Relaxed structures: MoSTe

A second layer was laid on a sheet of MoSTe, in different stackings. The atoms and the in-plane lattice relaxed, and the threefold axis kept the layers from sliding.

A sheet of MoSTe, relaxed in r2SCAN+D3(BJ) (VASP):
3
Lattice="1.6753 2.9017 0 -3.3506 0 0 0 0 16.3952" pbc="T T F"
Te 0 1.934 6.52
Mo 0 0 8.41
S 0 1.934 9.878

A sheet of MoSTe, relaxed in LDA (Quantum ESPRESSO):
3
Lattice="1.6489 2.8561 0 -3.2979 0 0 0 0 16.3952" pbc="T T F"
Te 0 1.904 6.514
Mo 0 0 8.417
S 0 1.904 9.876

A sheet of MoSTe, two layers, parallel, Te over Mo, relaxed in r2SCAN+D3(BJ) (VASP):
6
Lattice="1.6758 2.9025 0 -3.3516 0 0 0 0 22.749" pbc="T T F"
Te 0 0 6.364
Mo -1.676 0.968 8.252
S 0 0 9.718
Te -1.676 0.968 13.031
Mo 0 1.935 14.921
S -1.676 0.968 16.387

A sheet of MoSTe, two layers, parallel, Te over S, relaxed in r2SCAN+D3(BJ) (VASP):
6
Lattice="1.6743 2.9001 0 -3.3487 0 0 0 0 23.449" pbc="T T F"
Te 0 0 6.443
Mo -1.674 0.967 8.334
S 0 0 9.8
Te 0 0 13.648
Mo -1.674 0.967 15.54
S 0 0 17.007

A sheet of MoSTe, two layers, parallel, Te over a hollow, relaxed in r2SCAN+D3(BJ) (VASP):
6
Lattice="1.6753 2.9017 0 -3.3505 0 0 0 0 22.749" pbc="T T F"
Te 0 0 6.408
Mo -1.675 0.967 8.298
S 0 0 9.765
Te 0 1.934 12.985
Mo 0 0 14.875
S 0 1.934 16.342

A sheet of MoSTe, two layers, turned 180°, Te over S, relaxed in r2SCAN+D3(BJ) (VASP):
6
Lattice="1.6744 2.9002 0 -3.3489 0 0 0 0 23.449" pbc="T T F"
Te 0 0 6.453
Mo -1.674 0.967 8.343
S 0 0 9.809
Te 0 0 13.639
Mo 0 1.933 15.531
S 0 0 16.998

A sheet of MoSTe, two layers, turned 180°, Te over S, relaxed in PBE+D3(BJ) (GPAW):
6
Lattice="1.6591 2.8736 0 -3.3181 0 0 0 0 23.449" pbc="T T F"
Te 0 0 6.514
Mo -1.659 0.958 8.423
S 0 0 9.902
Te 0 0 13.545
Mo 0 1.916 15.454
S 0 0 16.935

A sheet of MoSTe, two layers, turned 180°, Te over S, relaxed in LDA (Quantum ESPRESSO):
6
Lattice="1.6493 2.8566 0 -3.2985 0 0 0 0 23.449" pbc="T T F"
Te 0 0 6.473
Mo -1.649 0.952 8.378
S 0 0 9.836
Te 0 0 13.606
Mo 0 1.904 15.512
S 0 0 16.968
